Relaxed structures: Be2Cd3S4Te

Films of Be2Cd3S4Te with (100) faces were cut to different thicknesses. Each has the bulk's composition, and bare surfaces. Indices refer to the conventional cell of the ordered crystal (I-4m2). The in-plane lattice was held at the bulk's, and all atoms relaxed.

The (100) surface of Be2Cd3S4Te (I-4m2), 3.9 Å film, relaxed in PBEsol (Quantum ESPRESSO):
20
Lattice="3.8746 0 0 0 28.7753 0 0 0 14.9368" pbc="T T F"
S 0 15.822 4.35
Cd 1.937 14.51 5.014
Te 0 22.534 5.267
Be 0 17.512 5.391
S 0 9.325 5.615
Be 0 11.311 5.646
S 1.937 12.196 5.714
Cd 1.937 20.663 5.671
S 1.937 18.258 5.882
Cd 1.937 8.94 7.077
Cd 0 23.328 7.86
S 0 3.87 9.055
S 0 26.584 9.223
Cd 0 6.275 9.265
S 1.937 23.713 9.322
Be 1.937 25.699 9.291
Be 1.937 3.124 9.546
Te 1.937 8.146 9.67
Cd 0 0.122 9.923
S 1.937 1.434 10.587

The (100) surface of Be2Cd3S4Te (I-4m2), 5.8 Å film, relaxed in PBEsol (Quantum ESPRESSO):
30
Lattice="3.8746 0 0 0 28.7753 0 0 0 16.8736" pbc="T T F"
Te 0 21.808 5.941
S 0 3.443 6.396
S 0 26.943 6.386
S 0 10.68 6.565
S 0 16.17 6.562
Cd 1.937 20.114 6.797
Be 1.937 2.684 6.936
Cd 1.937 9.23 6.854
Cd 1.937 14.734 6.9
Be 1.937 26.184 6.941
S 1.937 1.287 8.437
Cd 0 4.926 8.437
Te 1.937 6.957 8.437
Be 0 11.633 8.437
S 1.937 12.761 8.437
Be 0 17.119 8.437
S 1.937 18.256 8.437
Cd 0 23.09 8.437
S 1.937 24.792 8.437
Cd 0 28.409 8.437
Be 1.937 2.684 9.937
Be 1.937 26.184 9.933
Cd 1.937 9.23 10.02
Cd 1.937 14.734 9.974
Cd 1.937 20.114 10.076
S 0 10.68 10.308
S 0 16.17 10.312
S 0 3.443 10.477
S 0 26.943 10.488
Te 0 21.808 10.933

The (100) surface of Be2Cd3S4Te (I-4m2), 7.7 Å film, relaxed in PBEsol (Quantum ESPRESSO):
40
Lattice="3.8746 0 0 0 28.7753 0 0 0 18.8104" pbc="T T F"
S 0 10.819 6.05
S 0 3.112 6.206
Te 0 21.88 6.319
Cd 1.937 9.4 6.426
S 0 16.421 6.611
Be 1.937 2.521 6.929
Cd 1.937 14.978 6.93
S 0 26.715 6.855
Cd 1.937 20.242 7.324
Be 1.937 26.068 7.547
Cd 0 5.057 7.762
Te 1.937 7.046 7.808
Be 0 11.705 7.909
S 1.937 12.799 8.053
Be 0 17.173 8.52
S 1.937 1.395 8.632
Cd 0 28.531 8.559
Cd 0 23.197 8.738
S 1.937 18.258 8.763
S 1.937 24.824 9.162
S 0 10.436 9.648
S 0 3.87 10.047
Cd 1.937 8.81 10.073
S 0 15.783 10.179
Be 1.937 2.786 10.29
Cd 1.937 14.144 10.252
S 0 27.186 10.757
Be 1.937 26.093 10.902
Cd 1.937 19.444 11.049
Te 0 21.434 11.002
Be 0 11.68 11.263
Cd 0 5.854 11.486
Cd 0 0.59 11.881
Be 0 16.909 11.881
S 1.937 12.327 11.956
S 1.937 2.033 12.2
Cd 0 23.787 12.385
Te 1.937 7.492 12.491
S 1.937 17.5 12.604
S 1.937 25.207 12.761
